Relaxed structures from a DFT study of interstitial Cu in LiNbO3 (R3c)

They can include metastable forms and reference structures, such as a clean host or a free molecule. Learned potentials proposed many of the starting structures, and made any amorphous part.

A periodic cell (CuLi16Nb16O48, charge +5), relaxed in r2SCAN:
81
Lattice="-5.1376 -8.8986 0 -10.2753 0 0 -5.1376 -2.9662 -9.2559" pbc="T T T"
Li -10.281 -2.971 -9.216
Nb -17.865 -10.293 -8.834
Nb -12.867 -10.418 -8.563
Nb -15.391 -5.93 -8.648
Nb -10.396 -5.883 -8.591
O -17.379 -8.83 -7.691
O -14.43 -7.323 -7.678
O -12.02 -6.14 -7.685
O -6.848 -6.083 -7.698
O -14.699 -4.371 -7.665
O -9.696 -4.386 -7.655
O -6.686 -2.814 -7.671
O -14.507 -10.537 -7.636
O -9.407 -10.37 -7.578
O -11.98 -8.866 -7.597
O -9.455 -7.422 -7.596
O -11.947 -2.71 -7.641
Li -15.475 -8.935 -6.962
Li -12.765 -4.422 -6.974
Li -7.795 -4.351 -6.967
Cu -10.282 -8.897 -6.692
Li -17.997 -10.345 -6.287
Nb -13.016 -7.394 -6.269
Nb -7.65 -7.234 -6.341
Nb -5.079 -3.096 -6.313
Nb -10.314 -2.951 -6.224
O -10.921 -10.203 -5.484
O -8.801 -8.818 -5.496
O -11.124 -7.683 -5.475
O -16.251 -10.318 -5.354
O -13.916 -8.773 -5.366
O -8.414 -5.822 -5.373
O -11.325 -4.309 -5.367
O -8.638 -3.118 -5.356
O -16.408 -7.605 -5.338
O -13.535 -5.889 -5.331
O -6.135 -4.267 -5.332
O -13.724 -3.036 -5.337
Li -12.903 -10.342 -4.698
Li -10.286 -5.892 -4.717
Li -5.163 -5.931 -4.529
Li -2.567 -1.576 -4.182
Nb -15.49 -8.909 -3.901
Nb -12.837 -4.444 -3.884
Nb -7.722 -4.387 -3.924
Nb -10.279 -8.883 -3.794
O -14.824 -7.353 -3.07
O -9.544 -7.342 -3.053
O -11.834 -5.814 -3.055
O -6.752 -5.762 -3.052
O -4.264 -4.636 -3.083
O -7.047 -2.837 -3.066
O -6.88 -9.12 -3
O -11.989 -9.025 -3.048
O -9.411 -4.593 -3.03
O -4.182 -1.373 -2.984
O -9.322 -1.348 -3.03
O -12.207 -2.918 -2.939
Li -12.933 -7.345 -2.496
Li -10.313 -2.929 -2.393
Li -7.664 -7.415 -2.329
Li -5.173 -3.009 -2.338
Nb -10.197 -5.855 -1.662
Nb -5.209 -5.905 -1.638
Nb -7.763 -1.443 -1.639
Nb -2.605 -1.498 -1.5
O -11.223 -7.308 -0.781
O -13.748 -6.089 -0.813
O -5.844 -4.348 -0.763
O -13.599 -8.825 -0.716
O -8.416 -8.834 -0.655
O -6.177 -7.264 -0.745
O -8.606 -6.075 -0.676
O -10.961 -4.39 -0.698
O -8.735 -2.83 -0.722
O -11.186 -1.648 -0.657
O -6.101 -1.646 -0.693
O -3.586 -2.856 -0.628
Li -5.195 -8.828 -0.075
Li -12.873 -4.455 -0.105
Li -7.682 -4.415 -0.069

A periodic cell (CuLi38Nb38O114, charge +5), relaxed in r2SCAN:
191
Lattice="7.7065 10.3818 4.6279 12.8441 -1.4831 -4.6279 -5.1376 11.8649 -4.6279" pbc="T T T"
Li 7.749 10.288 -8.84
O 6.126 10.489 -7.666
O 8.574 11.655 -7.663
O 8.376 8.929 -7.626
Li 5.122 8.891 -6.936
Li 10.277 8.885 -6.927
Li 7.727 13.347 -6.939
Nb 10.272 5.94 -6.212
Nb 2.547 10.371 -6.215
Nb 7.718 10.377 -6.153
Nb 10.238 14.837 -6.239
O 12.14 3.014 -5.362
O 9.261 4.571 -5.36
O 11.955 5.74 -5.357
O 4.443 7.467 -5.356
O 4.231 10.195 -5.365
O 1.886 11.933 -5.368
O 12.177 11.911 -5.36
O 4.139 13.483 -5.37
O 9.281 13.479 -5.355
O 11.961 14.642 -5.355
O 6.814 14.656 -5.367
O 6.801 5.725 -5.349
O 9.593 7.466 -5.328
O 1.55 9.026 -5.346
O 6.705 9.006 -5.344
O 11.863 9.012 -5.341
O -0.926 10.231 -5.327
O 9.395 10.204 -5.324
O 7.011 11.922 -5.339
O 9.621 16.385 -5.341
O 11.888 17.974 -5.326
Li 10.276 11.862 -4.656
Li 10.283 3.001 -4.649
Li 2.544 7.433 -4.624
Li 7.695 7.415 -4.617
Li 12.828 7.403 -4.617
Li 0.011 11.875 -4.608
Li 5.124 11.865 -4.633
Li 7.709 16.309 -4.61
Li 12.831 16.322 -4.594
Nb 12.858 13.408 -4.012
Nb 7.72 4.462 -3.894
Nb 12.838 4.466 -3.914
Nb -0.014 8.895 -3.9
Nb 5.123 8.901 -3.911
Nb 10.288 8.887 -3.898
Nb -2.569 13.321 -3.896
Nb 2.562 13.353 -3.926
Nb 7.688 13.369 -3.911
Nb 10.243 17.817 -3.886
Nb 15.435 17.779 -3.92
Nb 10.269 -0.002 -3.826
O 8.583 -0.152 -3.064
O 10.985 1.543 -3.072
O 8.72 3.07 -3.07
O 5.812 10.447 -3.066
O 13.878 11.933 -3.085
O 3.565 11.983 -3.058
O 8.714 12.012 -3.053
O 6.018 13.184 -3.054
O 11.194 13.18 -3.058
O 16.288 13.159 -3.057
O 11.278 16.45 -3.052
O 10.963 19.38 -3.071
O 5.794 1.545 -3.035
O 3.527 3.094 -3.036
O 13.854 3.098 -3.041
O 6.029 4.253 -3.044
O 11.17 4.274 -3.043
O 3.236 5.977 -3.036
O 8.389 5.996 -3.02
O 13.529 5.999 -3.042
O 0.986 7.543 -3.029
O 6.131 7.542 -3.043
O 11.299 7.536 -3.027
O -1.696 8.698 -3.038
O 3.446 8.704 -3.037
O 8.607 8.726 -3.026
O 13.794 8.736 -3.014
O 0.68 10.432 -3.02
O 10.971 10.442 -3.047
O 16.311 10.399 -3.005
O -1.585 11.979 -3.025
O 0.894 13.148 -3.044
O -1.909 14.881 -3.049
O 3.231 14.898 -3.04
O 8.369 14.915 -3.036
O 13.539 14.86 -3.036
O 0.98 16.449 -3.036
O 6.113 16.45 -3.013
O 16.409 16.429 -3.047
O 3.452 17.611 -3.041
O 8.591 17.636 -3.011
O 13.737 17.604 -3.046
Li 7.693 10.419 -2.526
Li 10.257 14.88 -2.356
Li 7.694 1.498 -2.301
Li 5.157 5.931 -2.337
Li 10.285 5.941 -2.302
Li 15.387 5.939 -2.286
Li -0.015 5.99 -2.316
Li 12.82 10.337 -2.318
Li 2.578 10.374 -2.347
Li -0.013 14.802 -2.346
Li 5.118 14.821 -2.34
Li 15.432 14.85 -2.276
Li 7.679 19.282 -2.294
Nb 0.094 3.118 -1.727
Nb 10.362 11.944 -1.694
Nb 15.261 11.87 -1.692
Nb 5.137 2.927 -1.621
Nb 10.272 2.983 -1.597
Nb 2.565 7.381 -1.622
Nb 7.702 7.42 -1.605
Nb 12.85 7.404 -1.594
Nb 0.024 11.843 -1.585
Nb 5.095 11.874 -1.642
Nb 7.679 16.311 -1.58
Nb 2.55 16.352 -1.638
Nb 12.861 16.355 -1.624
Nb 5.142 20.766 -1.606
O 17.344 9.065 -0.886
O 17.175 11.59 -0.886
O 4.156 10.49 -0.754
O 9.347 10.479 -0.775
O 6.829 11.724 -0.801
O 4.438 13.41 -0.756
O 1.863 17.887 -0.753
O 1.768 0.055 -0.739
O 4.095 1.603 -0.736
O 1.614 2.773 -0.719
O 6.792 2.79 -0.722
O 4.445 4.508 -0.718
O 9.592 4.523 -0.726
O 1.565 6.034 -0.745
O 6.713 6.063 -0.728
O 11.855 6.062 -0.697
O 4.235 7.234 -0.73
O 14.54 7.22 -0.737
O 9.365 7.253 -0.715
O 1.896 8.95 -0.697
O 6.968 8.973 -0.718
O 12.182 8.966 -0.732
O 14.431 10.491 -0.725
O 1.709 11.695 -0.686
O 11.974 11.7 -0.745
O 9.592 13.393 -0.742
O 14.763 13.359 -0.707
O 6.7 14.936 -0.688
O 11.841 14.947 -0.733
O 1.583 14.961 -0.739
O 4.226 16.138 -0.702
O 9.363 16.138 -0.722
O 7.008 17.866 -0.719
O 4.116 19.41 -0.745
O 1.712 20.706 -0.726
Li 5.102 8.887 -0.104
Li 2.578 13.381 -0.097
Li 7.725 13.36 -0.125
Li 2.549 4.441 0.037
Li 7.711 4.453 -0.006
Li 10.33 8.864 -0.008
Li 15.38 8.889 -0.016
Li 12.863 13.349 0.039
Li 5.139 17.824 0.01
Nb 7.838 10.441 0.413
Nb 5.094 5.864 0.641
Nb 10.356 14.838 0.63
Nb 10.274 5.929 0.707
Nb 2.562 10.305 0.653
Nb 12.823 10.364 0.715
Nb 5.072 14.879 0.661
O 5.859 7.516 1.546
O 8.542 14.648 1.524
O 3.479 5.777 1.601
O 10.898 7.51 1.584
O 3.601 9.023 1.577
O 13.822 9.025 1.591
O 8.588 9.132 1.621
O 11.14 10.204 1.579
O 8.346 11.894 1.578
O 5.995 13.309 1.621
O 5.812 16.319 1.612
O 6.019 10.388 1.662
Li 7.777 7.412 2.264
Li 10.274 11.852 2.303
Cu 5.152 11.851 2.541
Nb 5.216 8.74 2.917
Li 7.718 10.404 2.943
O 6.635 11.925 3.734

A periodic cell (CuLi16Nb16O48, charge +4, atomic moments summing to 0.9 μB), relaxed in r2SCAN:
81
Lattice="-5.1376 -8.8986 0 -10.2753 0 0 -5.1376 -2.9662 -9.2559" pbc="T T T"
Li -17.971 -7.464 -9.159
Li -12.77 -7.404 -8.808
Nb -18.002 -10.455 -8.556
Nb -12.833 -10.404 -8.454
Nb -15.358 -6.009 -8.528
Nb -10.268 -5.969 -8.526
O -14.54 -10.592 -7.696
O -9.41 -10.644 -7.692
O -17.306 -8.926 -7.685
O -9.258 -7.348 -7.712
O -6.766 -6.22 -7.692
O -14.712 -4.457 -7.668
O -9.583 -4.419 -7.693
O -11.866 -2.921 -7.657
O -6.73 -2.918 -7.686
O -12.118 -8.898 -7.602
O -14.354 -7.351 -7.623
O -11.911 -6.182 -7.583
Li -7.696 -4.573 -7.119
Li -15.41 -8.905 -6.95
Li -10.21 -8.945 -6.963
Li -12.849 -4.535 -7.006
Nb -7.687 -7.514 -6.262
Nb -10.352 -2.986 -6.295
Nb -5.123 -3.036 -6.26
Nb -12.802 -7.474 -6.13
O -8.707 -8.857 -5.388
O -16.297 -7.682 -5.368
O -8.409 -5.941 -5.433
O -6.109 -4.432 -5.37
O -8.611 -3.16 -5.386
O -16.099 -10.385 -5.338
O -10.934 -10.415 -5.325
O -13.815 -8.848 -5.31
O -11.139 -7.637 -5.253
O -13.53 -5.93 -5.296
O -11.267 -4.371 -5.336
O -13.737 -3.219 -5.341
Li -15.424 -6.043 -4.718
Li -10.241 -5.977 -4.697
Li -12.854 -1.518 -4.677
Li -7.693 -1.52 -4.599
Nb -7.786 -4.447 -4.184
Nb -12.822 -4.498 -3.996
Nb -10.232 -9.028 -3.941
Nb -15.368 -8.946 -3.928
O -11.831 -5.88 -3.057
O -9.333 -4.742 -3.054
O -12.117 -2.954 -3.053
O -4.092 -1.449 -3.06
O -11.893 -9.198 -3.028
O -6.828 -9.047 -3.021
O -9.393 -7.475 -2.97
O -14.75 -7.395 -3.042
O -6.858 -5.959 -2.962
O -4.262 -4.657 -3.038
O -7.071 -3.092 -3.014
O -9.274 -1.415 -3.028
Li -10.203 -3.039 -2.356
Li -12.848 -7.546 -2.337
Li -5.178 -2.952 -2.348
Cu -7.686 -7.461 -2.095
Nb -5.053 -5.869 -1.69
Nb -2.485 -1.663 -1.66
Nb -10.393 -5.976 -1.65
Li -7.749 -4.522 -1.636
Nb -7.698 -1.544 -1.601
O -8.323 -8.782 -0.881
O -6.241 -7.351 -0.86
O -11.294 -7.37 -0.756
O -8.561 -6.135 -0.77
O -13.529 -8.92 -0.732
O -13.78 -6.175 -0.704
O -10.938 -4.476 -0.714
O -5.92 -4.474 -0.718
O -8.628 -3.009 -0.739
O -3.541 -2.872 -0.715
O -11.129 -1.751 -0.729
O -6.019 -1.752 -0.739
Li -10.282 -0.081 -0.065
Li -5.138 -0.06 -0.113

A periodic cell (CuLi38Nb38O114, charge +4, atomic moments summing to 0.9 μB), relaxed in r2SCAN:
191
Lattice="7.7065 10.3818 4.6279 12.8441 -1.4831 -4.6279 -5.1376 11.8649 -4.6279" pbc="T T T"
O 8.417 8.989 -7.708
O 6.14 10.489 -7.689
O 8.575 11.78 -7.683
Li 10.334 8.893 -6.956
Li 5.114 8.905 -6.916
Cu 7.709 13.384 -6.74
Nb 10.175 5.961 -6.32
Nb 7.785 10.261 -6.334
Nb 10.363 14.953 -6.337
Nb 2.565 10.377 -6.225
O 7.072 12.06 -5.538
O 9.166 13.474 -5.515
O 12.122 3.017 -5.432
O 9.299 4.575 -5.376
O 6.83 5.742 -5.369
O 11.944 5.806 -5.412
O 4.492 7.48 -5.361
O 9.577 7.483 -5.377
O 11.838 9.031 -5.367
O -0.882 10.209 -5.357
O 4.254 10.19 -5.368
O 9.391 10.218 -5.358
O 1.896 11.932 -5.362
O 12.163 11.947 -5.372
O 4.16 13.462 -5.365
O 6.854 14.711 -5.426
O 9.479 16.348 -5.365
O 11.839 17.891 -5.383
O 1.586 9.023 -5.341
O 6.737 9.082 -5.342
O 11.895 14.663 -5.336
Li 10.257 2.971 -4.713
Li 5.121 11.861 -4.66
Li 10.282 11.863 -4.653
Li 2.581 7.408 -4.626
Li 7.699 7.428 -4.6
Li 12.846 7.475 -4.642
Li 0.017 11.857 -4.627
Li 12.841 16.302 -4.603
Nb 12.743 4.521 -4.196
Li 7.743 16.363 -4.22
Nb 10.28 -0.056 -3.953
Nb 7.676 4.49 -3.981
Nb -2.527 13.36 -3.959
Nb 15.364 17.777 -4.012
Nb 0.007 8.916 -3.907
Nb 5.128 8.908 -3.909
Nb 10.299 8.895 -3.919
Nb 2.559 13.337 -3.923
Nb 12.846 13.317 -3.901
Nb 7.705 13.363 -3.856
Nb 10.277 17.818 -3.927
O 3.586 3.082 -3.052
O 8.752 3.055 -3.103
O 3.257 5.988 -3.052
O 6.15 7.545 -3.056
O 11.281 7.517 -3.057
O -1.679 8.731 -3.055
O 13.737 8.662 -3.053
O 5.831 10.467 -3.075
O 3.56 11.989 -3.051
O 8.691 11.976 -3.086
O 6.016 13.185 -3.077
O 11.138 13.16 -3.075
O -1.904 14.911 -3.057
O 13.514 14.893 -3.063
O 11.284 16.447 -3.054
O 16.39 16.445 -3.067
O 3.478 17.611 -3.05
O 10.959 19.343 -3.054
O 8.646 -0.155 -3.025
O 5.83 1.537 -3.047
O 11.146 1.513 -3.005
O 13.672 3 -2.976
O 6.056 4.265 -3.045
O 11.218 4.264 -3.045
O 13.493 5.851 -3.015
O 8.4 5.965 -3.045
O 0.991 7.539 -3.039
O 3.464 8.721 -3.031
O 8.61 8.703 -3.044
O 10.969 10.428 -3.045
O 16.098 10.422 -3.029
O 0.684 10.459 -3.034
O -1.59 12.007 -3.034
O 13.83 11.976 -3.028
O 16.294 13.144 -3.05
O 0.889 13.171 -3.046
O 3.236 14.9 -3.047
O 8.405 14.893 -3.027
O 0.968 16.44 -3.039
O 6.158 16.439 -3.025
O 8.623 17.612 -3.006
O 13.758 17.64 -3.044
Li -0.014 5.909 -2.491
Li 15.394 5.988 -2.365
Li 15.385 14.793 -2.355
Li 7.681 1.46 -2.323
Li 5.136 5.942 -2.344
Li 10.281 5.946 -2.331
Li 2.565 10.388 -2.312
Li 7.707 10.376 -2.323
Li 12.861 10.368 -2.303
Li 0.006 14.807 -2.303
Li 5.133 14.844 -2.31
Li 10.291 14.829 -2.308
Li 7.723 19.288 -2.303
Nb 10.134 2.989 -1.683
Li 12.814 4.454 -1.671
Nb 0.02 2.927 -1.643
Nb 5.158 2.965 -1.617
Nb 2.573 7.412 -1.618
Nb 7.734 7.43 -1.623
Nb 12.844 7.422 -1.614
Nb 17.965 7.395 -1.633
Nb 15.435 11.847 -1.594
Nb 0.006 11.876 -1.603
Nb 5.128 11.856 -1.609
Nb 10.294 11.857 -1.605
Nb 2.584 16.284 -1.62
Nb 12.822 16.307 -1.624
Nb 5.153 20.779 -1.605
Nb 7.709 16.326 -1.531
O 1.685 2.8 -0.756
O 14.528 7.216 -0.75
O 9.273 10.502 -0.757
O 19.568 10.49 -0.754
O 1.887 0.072 -0.726
O 4.156 1.608 -0.721
O 6.838 2.788 -0.748
O 4.467 4.504 -0.741
O 9.599 4.49 -0.722
O 1.594 6.002 -0.734
O 11.909 5.964 -0.743
O 6.715 6.053 -0.725
O 4.241 7.237 -0.735
O 9.407 7.209 -0.745
O 1.882 8.933 -0.722
O 7.029 8.941 -0.732
O 12.156 8.922 -0.716
O 17.311 8.946 -0.711
O 4.135 10.497 -0.738
O 14.421 10.487 -0.737
O 1.671 11.688 -0.712
O 6.809 11.679 -0.75
O 11.958 11.668 -0.734
O 17.109 11.686 -0.702
O 4.454 13.407 -0.75
O 9.608 13.4 -0.743
O 14.741 13.391 -0.733
O 6.719 14.941 -0.717
O 11.866 14.95 -0.736
O 1.553 14.97 -0.728
O 4.236 16.13 -0.733
O 9.403 16.137 -0.72
O 1.887 17.867 -0.737
O 7.02 17.864 -0.703
O 4.152 19.414 -0.745
O 1.674 20.589 -0.744
Li 2.608 4.424 -0.097
Li 7.712 4.442 0.025
Li 5.134 8.904 -0.007
Li 10.266 8.91 0.008
Li 15.396 8.891 0.001
Li 7.716 13.335 -0.011
Li 12.846 13.327 -0.004
Li 2.576 13.355 0.006
Li 5.143 17.8 -0.033
Nb 5.199 5.932 0.648
Nb 10.294 5.945 0.721
Nb 2.575 10.383 0.697
Nb 7.708 10.371 0.692
Nb 12.858 10.378 0.711
Nb 5.133 14.807 0.711
Nb 10.285 14.819 0.71
O 3.407 5.759 1.538
O 5.814 7.456 1.585
O 10.978 7.471 1.583
O 3.575 9.021 1.578
O 8.719 9.026 1.566
O 13.865 9.018 1.579
O 6.036 10.184 1.577
O 11.181 10.202 1.584
O 8.394 11.924 1.563
O 6.126 13.448 1.566
O 8.601 14.642 1.557
O 5.8 16.371 1.564
Li 7.734 7.421 2.276
Li 5.16 11.851 2.288
Li 10.287 11.868 2.279
Li 7.708 10.386 4.548

A periodic cell (CuLi16Nb16O48, charge +2, atomic moments summing to 1 μB), relaxed in r2SCAN:
81
Lattice="-5.1376 -8.8986 0 -10.2753 0 0 -5.1376 -2.9662 -9.2559" pbc="T T T"
Li -7.748 -7.406 -9.253
Li -12.881 -7.41 -9.243
Li -10.31 -2.964 -9.248
Nb -17.96 -10.34 -8.782
Nb -12.895 -10.358 -8.561
Nb -15.445 -5.927 -8.566
Nb -10.348 -5.917 -8.55
O -14.556 -10.54 -7.66
O -9.332 -10.506 -7.667
O -17.377 -8.866 -7.667
O -12.237 -8.796 -7.7
O -14.465 -7.272 -7.661
O -12.011 -6.092 -7.67
O -6.865 -6.12 -7.684
O -14.752 -4.366 -7.671
O -9.66 -4.384 -7.664
O -6.725 -2.803 -7.674
O -11.911 -2.747 -7.662
O -9.406 -7.366 -7.641
Li -15.443 -8.884 -6.955
Li -12.837 -4.412 -6.98
Li -7.77 -4.417 -6.971
Cu -10.319 -8.922 -6.899
Li -18.02 -10.367 -6.268
Nb -5.152 -3.015 -6.292
Nb -12.92 -7.37 -6.228
Nb -7.698 -7.375 -6.236
Nb -10.307 -2.942 -6.243
O -10.939 -10.223 -5.497
O -16.23 -10.313 -5.36
O -13.888 -8.76 -5.366
O -16.326 -7.565 -5.355
O -11.194 -7.583 -5.378
O -8.424 -5.853 -5.371
O -13.579 -5.833 -5.356
O -11.318 -4.295 -5.371
O -6.148 -4.297 -5.351
O -8.63 -3.122 -5.367
O -13.74 -3.027 -5.366
O -8.609 -8.826 -5.317
Li -12.862 -10.338 -4.681
Li -10.331 -5.91 -4.674
Li -5.167 -5.916 -4.586
Li -2.584 -1.438 -4.192
Nb -15.451 -8.886 -3.915
Nb -10.28 -8.877 -3.907
Nb -12.874 -4.406 -3.921
Nb -7.746 -4.419 -3.94
O -11.963 -9.079 -3.076
O -14.778 -7.342 -3.058
O -9.607 -7.328 -3.077
O -11.88 -5.777 -3.067
O -6.752 -5.783 -3.059
O -9.423 -4.589 -3.055
O -4.284 -4.598 -3.073
O -7.045 -2.884 -3.065
O -9.314 -1.358 -3.066
O -6.83 -9.077 -2.99
O -12.215 -2.883 -2.992
O -4.183 -1.341 -2.997
Li -12.877 -7.394 -2.477
Li -7.728 -7.407 -2.318
Li -5.171 -2.953 -2.316
Li -10.327 -2.918 -2.329
Nb -10.273 -5.869 -1.658
Nb -5.205 -5.896 -1.633
Nb -7.745 -1.495 -1.64
Nb -2.613 -1.474 -1.526
O -13.583 -8.831 -0.782
O -11.261 -7.302 -0.801
O -13.762 -6.061 -0.79
O -8.446 -8.817 -0.701
O -6.165 -7.26 -0.733
O -8.636 -6.093 -0.748
O -10.988 -4.379 -0.719
O -5.867 -4.365 -0.741
O -8.743 -2.83 -0.734
O -3.594 -2.844 -0.668
O -6.086 -1.661 -0.715
O -11.2 -1.636 -0.688
Li -5.179 -8.861 -0.038

A periodic cell (CuLi16Nb16O48, charge +5), relaxed in HSE06:
81
Lattice="-5.1376 -8.8986 0 -10.2753 0 0 -5.1376 -2.9662 -9.2559" pbc="T T T"
Nb -17.876 -10.338 -8.612
Nb -12.933 -10.312 -8.61
Nb -15.428 -6.043 -8.609
Nb -10.275 -5.929 -8.454
O -14.513 -10.621 -7.665
O -9.394 -10.487 -7.696
O -17.345 -8.823 -7.663
O -14.384 -7.262 -7.661
O -14.662 -4.422 -7.692
O -6.776 -2.894 -7.692
O -12.219 -8.951 -7.623
O -9.223 -7.201 -7.595
O -11.903 -6.221 -7.601
O -6.696 -6.111 -7.629
O -9.707 -4.387 -7.594
O -11.923 -2.742 -7.62
Li -10.27 -8.755 -7.037
Li -12.72 -4.524 -7.044
Li -7.83 -4.518 -7.04
Li -15.411 -8.902 -6.917
Nb -5.139 -2.966 -6.812
Nb -7.657 -7.478 -6.225
Nb -12.926 -7.427 -6.223
Nb -10.249 -2.89 -6.223
O -11.203 -7.749 -5.35
O -8.238 -5.822 -5.357
O -11.39 -4.23 -5.358
O -16.058 -10.315 -5.335
O -13.872 -8.749 -5.336
O -8.7 -8.697 -5.304
O -16.326 -7.637 -5.325
O -13.461 -5.926 -5.296
O -8.678 -3.182 -5.296
O -10.905 -10.548 -5.229
O -5.967 -4.172 -5.229
O -13.955 -3.086 -5.228
Li -10.279 -5.93 -4.835
Li -7.681 -10.318 -4.639
Li -15.373 -5.984 -4.635
Li -7.772 -1.491 -4.638
Cu -5.139 -2.969 -4.114
Nb -15.411 -8.899 -3.893
Nb -10.339 -8.794 -3.939
Nb -7.769 -4.559 -3.939
Nb -12.72 -4.445 -3.94
O -4.323 -4.4 -3.146
O -6.782 -2.964 -3.143
O -4.313 -1.547 -3.143
O -6.791 -9.178 -3.034
O -11.902 -9.093 -3.008
O -9.627 -7.382 -2.997
O -14.824 -7.337 -3.026
O -11.857 -5.772 -2.995
O -6.737 -5.764 -3
O -9.351 -4.648 -3
O -12.193 -2.955 -2.998
O -9.218 -1.296 -3.027
Li -7.679 -7.497 -2.369
Li -12.924 -7.402 -2.367
Li -10.222 -2.909 -2.362
Li -5.14 -2.966 -1.817
Nb -10.279 -5.934 -1.617
Nb -5.196 -5.933 -1.571
Nb -2.543 -1.527 -1.569
Nb -7.681 -1.434 -1.571
O -8.354 -8.877 -0.783
O -13.794 -6.131 -0.773
O -8.689 -2.793 -0.78
O -13.468 -8.842 -0.712
O -11.263 -7.243 -0.691
O -6.162 -7.246 -0.709
O -8.654 -6.134 -0.686
O -10.913 -4.422 -0.696
O -5.758 -4.412 -0.656
O -3.583 -2.784 -0.659
O -11.201 -1.71 -0.706
O -6.081 -1.711 -0.652
Li -15.413 -8.897 -0.567
Li -7.667 -4.38 -0.032
Li -2.643 -4.445 -0.038
Li -5.099 -0.065 -0.035

A periodic cell (CuLi16Nb16O48, charge +4, net moment 1 μB), relaxed in HSE06:
81
Lattice="-5.1376 -8.8986 0 -10.2753 0 0 -5.1376 -2.9662 -9.2559" pbc="T T T"
Li -17.976 -7.459 -9.187
Li -12.769 -7.41 -8.819
Nb -18.01 -10.452 -8.546
Nb -15.354 -6.01 -8.521
Nb -10.269 -5.962 -8.523
Nb -12.833 -10.42 -8.447
O -9.361 -10.688 -7.671
O -14.494 -10.631 -7.679
O -17.364 -8.941 -7.682
O -9.248 -7.289 -7.708
O -6.726 -6.254 -7.692
O -14.764 -4.479 -7.655
O -9.633 -4.442 -7.679
O -6.719 -2.873 -7.665
O -12.167 -8.922 -7.598
O -14.349 -7.3 -7.619
O -11.875 -6.216 -7.586
O -11.853 -2.864 -7.649
Li -7.697 -4.578 -7.145
Li -15.41 -8.908 -6.974
Li -10.208 -8.944 -6.988
Li -12.85 -4.534 -7.032
Nb -7.685 -7.511 -6.254
Nb -10.367 -2.984 -6.287
Nb -5.125 -3.039 -6.236
Nb -12.797 -7.476 -6.133
O -8.716 -8.8 -5.385
O -16.338 -7.714 -5.37
O -8.353 -5.952 -5.424
O -8.648 -3.205 -5.371
O -16.047 -10.408 -5.339
O -10.875 -10.426 -5.317
O -13.831 -8.784 -5.304
O -13.469 -5.943 -5.292
O -6.119 -4.38 -5.349
O -11.283 -4.32 -5.332
O -13.776 -3.258 -5.327
O -11.181 -7.671 -5.247
Li -15.417 -6.044 -4.758
Li -10.241 -5.982 -4.731
Li -12.849 -1.512 -4.71
Li -7.691 -1.505 -4.625
Nb -7.807 -4.44 -4.178
Nb -12.828 -4.501 -3.998
Nb -10.217 -9.022 -3.928
Nb -15.373 -8.934 -3.916
O -11.816 -5.831 -3.056
O -9.306 -4.756 -3.058
O -4.088 -1.405 -3.066
O -11.841 -9.229 -3.022
O -6.788 -9.085 -3.017
O -14.786 -7.411 -3.044
O -4.222 -4.709 -3.03
O -7.106 -3.118 -3.015
O -12.176 -2.979 -3.04
O -9.259 -1.354 -3.027
O -9.405 -7.487 -2.946
O -6.869 -5.958 -2.926
Li -12.849 -7.553 -2.356
Li -10.199 -3.026 -2.383
Li -5.172 -2.956 -2.373
Cu -7.694 -7.445 -2.068
Nb -10.401 -5.976 -1.665
Nb -5.071 -5.872 -1.694
Li -7.745 -4.516 -1.66
Nb -2.477 -1.654 -1.674
Nb -7.692 -1.549 -1.597
O -8.289 -8.772 -0.882
O -6.27 -7.332 -0.864
O -11.308 -7.309 -0.753
O -8.579 -6.157 -0.768
O -13.471 -8.946 -0.72
O -13.852 -6.226 -0.693
O -10.877 -4.504 -0.713
O -5.869 -4.486 -0.728
O -8.638 -2.955 -0.737
O -3.55 -2.79 -0.712
O -11.172 -1.783 -0.727
O -6.059 -1.78 -0.73
Li -10.272 -0.096 -0.073
Li -5.149 -0.052 -0.127

A periodic cell (CuLi16Nb16O48, charge +3, net moment 2 μB), relaxed in HSE06:
81
Lattice="-5.1376 -8.8986 0 -10.2753 0 0 -5.1376 -2.9662 -9.2559" pbc="T T T"
Nb -17.94 -10.32 -8.777
Nb -15.403 -5.917 -8.582
Nb -10.353 -5.912 -8.554
Nb -12.856 -10.382 -8.541
O -17.408 -8.875 -7.681
O -14.418 -7.246 -7.669
O -6.805 -6.158 -7.679
O -11.97 -6.142 -7.683
O -9.722 -4.396 -7.661
O -6.7 -2.78 -7.672
O -11.92 -2.685 -7.654
O -14.473 -10.57 -7.644
O -9.351 -10.459 -7.622
O -12.089 -8.869 -7.633
O -9.406 -7.322 -7.624
O -14.785 -4.393 -7.645
Li -15.445 -8.91 -6.995
Li -12.81 -4.417 -7.002
Li -7.771 -4.391 -6.992
Cu -10.281 -8.897 -6.75
Li -18.005 -10.351 -6.295
Nb -12.946 -7.391 -6.253
Nb -7.675 -7.305 -6.294
Nb -5.13 -3.019 -6.276
Nb -10.309 -2.953 -6.23
O -8.761 -8.786 -5.462
O -16.189 -10.336 -5.362
O -10.912 -10.26 -5.448
O -13.903 -8.71 -5.367
O -11.184 -7.667 -5.432
O -8.364 -5.864 -5.368
O -11.322 -4.256 -5.367
O -13.768 -3.067 -5.356
O -16.415 -7.622 -5.345
O -13.492 -5.894 -5.343
O -6.148 -4.231 -5.34
O -8.683 -3.157 -5.345
Li -12.879 -10.346 -4.703
Li -10.299 -5.912 -4.713
Li -5.152 -5.921 -4.585
Li -2.583 -1.518 -4.202
Nb -15.462 -8.901 -3.906
Nb -10.292 -8.883 -3.854
Nb -12.848 -4.429 -3.899
Nb -7.733 -4.407 -3.917
O -14.841 -7.369 -3.063
O -4.228 -4.655 -3.076
O -11.939 -9.087 -3.041
O -6.811 -9.13 -2.999
O -9.63 -7.363 -3.048
O -11.85 -5.742 -3.048
O -6.736 -5.725 -3.048
O -9.37 -4.644 -3.027
O -12.248 -2.92 -2.97
O -7.102 -2.893 -3.042
O -9.307 -1.302 -3.043
O -4.164 -1.299 -2.991
Li -12.9 -7.367 -2.496
Li -10.308 -2.934 -2.377
Li -7.697 -7.414 -2.345
Li -5.161 -2.979 -2.348
Nb -10.242 -5.866 -1.631
Nb -5.201 -5.903 -1.628
Nb -7.745 -1.471 -1.619
Nb -2.595 -1.477 -1.513
O -11.281 -7.241 -0.764
O -13.793 -6.112 -0.786
O -5.8 -4.376 -0.751
O -13.54 -8.848 -0.735
O -8.364 -8.84 -0.67
O -6.173 -7.216 -0.742
O -8.662 -6.12 -0.696
O -10.919 -4.399 -0.706
O -8.751 -2.779 -0.714
O -3.598 -2.786 -0.659
O -11.228 -1.68 -0.659
O -6.129 -1.685 -0.702
Li -5.179 -8.842 -0.056
Li -7.701 -4.424 -0.054
Li -2.601 -4.435 -0.08
Li -10.284 -8.892 -0.008
